Relaxed structures: ZrTi4N5

Films of ZrTi4N5 with (001) faces were cut to different thicknesses. Each has the bulk's composition, and bare surfaces. Indices refer to the conventional cell of the ordered crystal (Immm). On the cubic axes of the simpler crystal in which Ti and Zr aren't told apart, (001) is of the type {110}. The in-plane lattice was held at the bulk's, and all atoms relaxed.

The (001) surface of ZrTi4N5 (Immm), 7.6 Å film, relaxed in r2SCAN (VASP):
10
Lattice="4.3296 0 0 0 3.0489 0 0 0 19.1442" pbc="T T F"
N 0 1.524 6.547
Ti 2.165 1.524 6.651
Ti 0 0 7.841
N 2.165 0 7.914
N 0 1.524 9.572
Zr 2.165 1.524 9.572
N 2.165 0 11.23
Ti 0 0 11.303
Ti 2.165 1.524 12.493
N 0 1.524 12.597

The (001) surface of ZrTi4N5 (Immm), 15.2 Å film, relaxed in r2SCAN (VASP):
20
Lattice="4.3296 0 0 0 3.0489 0 0 0 26.73" pbc="T T F"
N 0 1.524 6.529
Ti 2.165 1.524 6.62
Ti 0 0 7.824
N 2.165 0 7.895
Zr 2.165 1.524 9.532
N 0 1.524 9.576
Ti 0 0 11.155
N 2.165 0 11.17
N 0 1.524 12.603
Ti 2.165 1.524 12.657
Ti 0 0 14.073
N 2.165 0 14.127
N 0 1.524 15.56
Ti 2.165 1.524 15.575
Zr 0 0 17.198
N 2.165 0 17.154
N 0 1.524 18.835
Ti 2.165 1.524 18.906
Ti 0 0 20.11
N 2.165 0 20.201

The (001) surface of ZrTi4N5 (Immm), 22.8 Å film, relaxed in r2SCAN (VASP):
30
Lattice="4.3296 0 0 0 3.0489 0 0 0 34.3157" pbc="T T F"
N 0 1.524 6.489
Ti 2.165 1.524 6.582
Ti 0 0 7.782
N 2.165 0 7.855
N 0 1.524 9.538
Zr 2.165 1.524 9.501
Ti 0 0 11.125
N 2.165 0 11.14
N 0 1.524 12.572
Ti 2.165 1.524 12.618
Ti 0 0 14.051
N 2.165 0 14.096
N 0 1.524 15.536
Ti 2.165 1.524 15.576
Zr 0 0 17.158
N 2.165 0 17.158
Ti 2.165 1.524 18.74
N 0 1.524 18.779
N 2.165 0 20.219
Ti 0 0 20.264
N 0 1.524 21.744
Ti 2.165 1.524 21.698
Ti 0 0 23.191
N 2.165 0 23.175
N 0 1.524 24.778
Zr 2.165 1.524 24.815
Ti 0 0 26.534
N 2.165 0 26.461
Ti 2.165 1.524 27.734
N 0 1.524 27.826

The (001) surface of ZrTi4N5 (Immm), 22.8 Å film, relaxed in PBEsol (VASP):
30
Lattice="4.2965 0 0 0 3.0242 0 0 0 34.3157" pbc="T T F"
N 0 1.512 6.57
Ti 2.148 1.512 6.671
Ti 0 0 7.882
N 2.148 0 7.932
N 0 1.512 9.601
Zr 2.148 1.512 9.57
Ti 0 0 11.173
N 2.148 0 11.197
N 0 1.512 12.612
Ti 2.148 1.512 12.661
Ti 0 0 14.078
N 2.148 0 14.125
N 0 1.512 15.543
Ti 2.148 1.512 15.592
Zr 0 0 17.158
N 2.148 0 17.158
Ti 2.148 1.512 18.723
N 0 1.512 18.772
Ti 0 0 20.237
N 2.148 0 20.191
N 0 1.512 21.703
Ti 2.148 1.512 21.655
Ti 0 0 23.143
N 2.148 0 23.119
N 0 1.512 24.715
Zr 2.148 1.512 24.746
Ti 0 0 26.434
N 2.148 0 26.384
Ti 2.148 1.512 27.645
N 0 1.512 27.745
